Relaxed structures: CuAl5

Films of CuAl5 with (100) faces were cut to different thicknesses. Each has the bulk's composition, and bare surfaces. The in-plane lattice was held at the bulk's, and all atoms relaxed.

The (100) surface of CuAl5 (Cmmm), 3.9 Å film, relaxed in PBEsol (VASP):
12
Lattice="11.7603 0 0 0 3.9384 0 0 0 14.9741" pbc="T T F"
Al 0 1.969 6.074
Al 2.127 0 6.303
Al 9.633 0 6.303
Al 4.168 1.969 6.687
Al 7.593 1.969 6.687
Cu 5.88 0 7.26
Cu 0 0 7.714
Al 1.713 1.969 8.287
Al 10.048 1.969 8.287
Al 3.753 0 8.671
Al 8.008 0 8.671
Al 5.88 1.969 8.9

The (100) surface of CuAl5 (Cmmm), 5.9 Å film, relaxed in PBEsol (VASP):
18
Lattice="11.7603 0 0 0 3.9384 0 0 0 16.9481" pbc="T T F"
Al 1.962 0 6.4
Al 9.799 0 6.4
Al 4.037 1.969 6.376
Al 7.724 1.969 6.376
Al 0 1.969 6.488
Cu 5.88 0 6.844
Cu 0 0 8.474
Al 3.9 0 8.474
Al 7.86 0 8.474
Al 1.919 1.969 8.474
Al 5.88 1.969 8.474
Al 9.841 1.969 8.474
Cu 5.88 0 10.104
Al 1.962 0 10.548
Al 9.799 0 10.548
Al 0 1.969 10.461
Al 4.037 1.969 10.572
Al 7.724 1.969 10.572

The (100) surface of CuAl5 (Cmmm), 7.9 Å film, relaxed in PBEsol (VASP):
24
Lattice="11.7603 0 0 0 3.9384 0 0 0 18.9222" pbc="T T F"
Al 1.991 0 6.376
Al 9.769 0 6.376
Al 0 1.969 6.416
Al 4.166 1.969 6.391
Al 7.594 1.969 6.391
Cu 5.88 0 6.882
Cu 0 0 8.437
Al 1.946 1.969 8.363
Al 9.815 1.969 8.363
Al 3.94 0 8.479
Al 7.82 0 8.479
Al 5.88 1.969 8.618
Al 0 1.969 10.305
Al 1.94 0 10.443
Al 9.82 0 10.443
Cu 5.88 0 10.485
Al 3.934 1.969 10.559
Al 7.826 1.969 10.559
Cu 0 0 12.04
Al 3.889 0 12.546
Al 7.871 0 12.546
Al 1.714 1.969 12.531
Al 5.88 1.969 12.506
Al 10.046 1.969 12.531
